Crystal record: Cs2AuI (Cmcm)

Cs2AuI was derived from Cs2AgCl (Cmcm) by replacing Ag by Au, then replacing Cl by I.

Method
Structure relaxed by r2SCAN in our DFT code. Relaxed separately: the hybrid HSE06 (our DFT code), PBEsol (our DFT code) and the machine-learned potential PET-MAD-S 1.6.

Computing times, on virtual CPUs of a shared AMD EPYC server
Method | k-points | One run
r2SCAN (our DFT code) | 6×5×5 | 2.2 min on 1 CPU
r2SCAN (GPAW) | 6×5×5 | not given
PBEsol (our DFT code) | 6×5×5 | 75 s on 1 CPU
r2SCAN+D3(BJ) (GPAW) | 6×5×5 | not given
MVS (VASP) | 6×5×5 | not given
HSE06 (our DFT code) | 6×5×5 | 50 s on 8 CPUs
DD-r2SCANH (our DFT code) | 3×3×3 | 1.7 min on 2 CPUs
PET-MAD-S 1.6 | n/a | under 1 s on 1 CPU
One run is the wall time to compute the 8-atom cell from scratch, at fixed geometry with those k-points, plus any analysis of its bands, orbitals and charges, which differs between methods. One run of DD-r2SCANH (our DFT code) leaves out the run for its permittivity.

Spin-orbit coupling is left out of the properties listed below, though the crystal holds I. The formation energy's elemental references include the I2 molecule.

Properties
Property | Method and value
Band gap (eV) | r2SCAN gives 1.33, HSE06 gives 2.20, PBEsol gives 0.41
Formation energy (eV/atom) | r2SCAN gives −1.100, HSE06 gives −0.993, PBEsol gives −0.930, PET-MAD-S 1.6 gives −1.090
Volume per atom (Å³) | r2SCAN gives 49.85, HSE06 gives 52.58, PBEsol gives 46.84, PET-MAD-S 1.6 gives 49.21
Bulk modulus (GPa) | PBEsol gives 9
Harmonic-mean electron mass (m_e) | r2SCAN gives 0.760, PBEsol gives 0.712
Harmonic-mean hole mass (m_e) | r2SCAN gives 0.73, PBEsol gives 0.52
Shear modulus (GPa) | PBEsol gives 5
Debye temperature from elasticity (K) | PBEsol gives 93

In r2SCAN the gap is direct; the valence edge is mainly Au s.

Stability
At 0 K, PBEsol finds no imaginary vibration at the zone centre, though PET-MAD-S 1.6 finds a vibration that is very soft or unstable.

Structure
data_Cs2AuI
_symmetry_space_group_name_H-M 'Cmcm'
_symmetry_Int_Tables_number 63
_cell_length_a 5.251
_cell_length_b 28.301
_cell_length_c 5.367
_cell_angle_alpha 90
_cell_angle_beta 90
_cell_angle_gamma 90
loop_
_atom_site_label
_atom_site_fract_x
_atom_site_fract_y
_atom_site_fract_z
I1 0 0.1891 0.25
Au1 0 0.4688 0.25
Cs1 0 0.0558 0.25
Cs2 0 0.3269 0.25